Relaxed structures: InSe

In InSe, one Se atom in 16 (site 1 of 2) was replaced by V, Ru or Pd. All runs used one cell of 32 atoms, in which the atoms and the lattice relaxed.

V substituting for Se (site 1 of 2) in InSe (P-6m2), 1 in 16, spin-polarized, relaxed in r2SCAN+rVV10:
{"group": "P3m1", "cell": {"a": 8.041, "c": 16.304}, "sites": [["In", "1a", 0, 0, 0.0757], ["In", "1a", 0, 0, 0.9066], ["In", "1c", "2/3", "1/3", 0.416], ["In", "1c", "2/3", "1/3", 0.5847], ["In", "3d", 0.004, 0.502, 0.097], ["In", "3d", 0.1456, 0.2913, 0.4055], ["In", "3d", 0.1621, 0.3243, 0.5779], ["In", "3d", 0.5014, 0.0028, 0.925], ["Se", "1a", 0, 0, 0.6643], ["Se", "1b", "1/3", "2/3", 0.1747], ["Se", "1b", "1/3", "2/3", 0.8499], ["Se", "3d", 0.0006, 0.5003, 0.3424], ["Se", "3d", 0.0067, 0.5033, 0.6564], ["Se", "3d", 0.3151, 0.1575, 0.1705], ["Se", "3d", 0.344, 0.172, 0.8424], ["V", "1a", 0, 0, 0.2765]]}

V substituting for Se (site 1 of 2) in InSe (P-6m2), 1 in 16, spin-polarized, relaxed in rVV10 (doubtful):
{"group": "P3m1", "cell": {"a": 8.253, "c": 16.195}, "sites": [["In", "1a", 0, 0, 0.0702], ["In", "1a", 0, 0, 0.8957], ["In", "1c", "2/3", "1/3", 0.4164], ["In", "1c", "2/3", "1/3", 0.5895], ["In", "3d", 0.0033, 0.5016, 0.1], ["In", "3d", 0.1437, 0.2873, 0.4032], ["In", "3d", 0.1634, 0.3267, 0.5801], ["In", "3d", 0.5015, 0.0031, 0.9229], ["Se", "1a", 0, 0, 0.6677], ["Se", "1b", "1/3", "2/3", 0.178], ["Se", "1b", "1/3", "2/3", 0.8473], ["Se", "3d", 0.0001, 0.5, 0.3415], ["Se", "3d", 0.0066, 0.5033, 0.6618], ["Se", "3d", 0.3077, 0.1539, 0.1738], ["Se", "3d", 0.3473, 0.1736, 0.8374], ["V", "1a", 0, 0, 0.273]]}

Ru substituting for Se (site 1 of 2) in InSe (P-6m2), 1 in 16, spin-polarized, relaxed in r2SCAN+rVV10:
{"group": "P3m1", "cell": {"a": 8.029, "c": 16.13}, "sites": [["In", "1a", 0, 0, 0.0787], ["In", "1a", 0, 0, 0.9074], ["In", "1c", "2/3", "1/3", 0.4144], ["In", "1c", "2/3", "1/3", 0.5845], ["In", "3d", 0.1425, 0.285, 0.401], ["In", "3d", 0.1614, 0.3229, 0.5748], ["In", "3d", 0.5005, 0.001, 0.1001], ["In", "3d", 0.502, 0.0041, 0.9261], ["Ru", "1a", 0, 0, 0.281], ["Se", "1a", 0, 0, 0.6634], ["Se", "1b", "1/3", "2/3", 0.1745], ["Se", "1b", "1/3", "2/3", 0.851], ["Se", "3d", 0.0013, 0.5006, 0.34], ["Se", "3d", 0.0086, 0.5043, 0.6547], ["Se", "3d", 0.3123, 0.1562, 0.1761], ["Se", "3d", 0.3433, 0.1717, 0.8421]]}

Ru substituting for Se (site 1 of 2) in InSe (P-6m2), 1 in 16, spin-polarized, relaxed in rVV10 (doubtful):
{"group": "P3m1", "cell": {"a": 8.297, "c": 15.911}, "sites": [["In", "1a", 0, 0, 0.0784], ["In", "1a", 0, 0, 0.9008], ["In", "1c", "2/3", "1/3", 0.4151], ["In", "1c", "2/3", "1/3", 0.591], ["In", "3d", 0.1401, 0.2803, 0.3944], ["In", "3d", 0.1626, 0.3252, 0.5752], ["In", "3d", 0.5005, 0.001, 0.1037], ["In", "3d", 0.5014, 0.0029, 0.9231], ["Ru", "1a", 0, 0, 0.2787], ["Se", "1a", 0, 0, 0.6644], ["Se", "1b", "1/3", "2/3", 0.1786], ["Se", "1b", "1/3", "2/3", 0.8462], ["Se", "3d", 0.0003, 0.5002, 0.3436], ["Se", "3d", 0.0096, 0.5048, 0.6584], ["Se", "3d", 0.3096, 0.1548, 0.1797], ["Se", "3d", 0.3434, 0.1717, 0.8376]]}

Pd substituting for Se (site 1 of 2) in InSe (P-6m2), 1 in 16, relaxed in r2SCAN+rVV10:
{"group": "P3m1", "cell": {"a": 8.011, "c": 16.311}, "sites": [["In", "1a", 0, 0, 0.0815], ["In", "1a", 0, 0, 0.9122], ["In", "1c", "2/3", "1/3", 0.4139], ["In", "1c", "2/3", "1/3", 0.5825], ["In", "3d", 0.1472, 0.2943, 0.4042], ["In", "3d", 0.1617, 0.3234, 0.576], ["In", "3d", 0.5014, 0.0029, 0.0963], ["In", "3d", 0.502, 0.0041, 0.9246], ["Pd", "1a", 0, 0, 0.299], ["Se", "1a", 0, 0, 0.6627], ["Se", "1b", "1/3", "2/3", 0.1698], ["Se", "1b", "1/3", "2/3", 0.8499], ["Se", "3d", 0.0011, 0.5005, 0.3393], ["Se", "3d", 0.0069, 0.5034, 0.6542], ["Se", "3d", 0.3174, 0.1587, 0.1725], ["Se", "3d", 0.3403, 0.1702, 0.8424]]}

Pd substituting for Se (site 1 of 2) in InSe (P-6m2), 1 in 16, relaxed in rVV10:
{"group": "P3m1", "cell": {"a": 8.207, "c": 16.325}, "sites": [["In", "1a", 0, 0, 0.0798], ["In", "1a", 0, 0, 0.9077], ["In", "1c", "2/3", "1/3", 0.414], ["In", "1c", "2/3", "1/3", 0.5856], ["In", "3d", 0.1482, 0.2964, 0.4042], ["In", "3d", 0.1623, 0.3246, 0.5791], ["In", "3d", 0.5015, 0.0029, 0.0967], ["In", "3d", 0.5019, 0.0038, 0.9218], ["Pd", "1a", 0, 0, 0.2988], ["Se", "1a", 0, 0, 0.6661], ["Se", "1b", "1/3", "2/3", 0.1712], ["Se", "1b", "1/3", "2/3", 0.846], ["Se", "3d", 0.0006, 0.5003, 0.3384], ["Se", "3d", 0.0067, 0.5033, 0.6584], ["Se", "3d", 0.3157, 0.1579, 0.1735], ["Se", "3d", 0.3408, 0.1704, 0.8382]]}
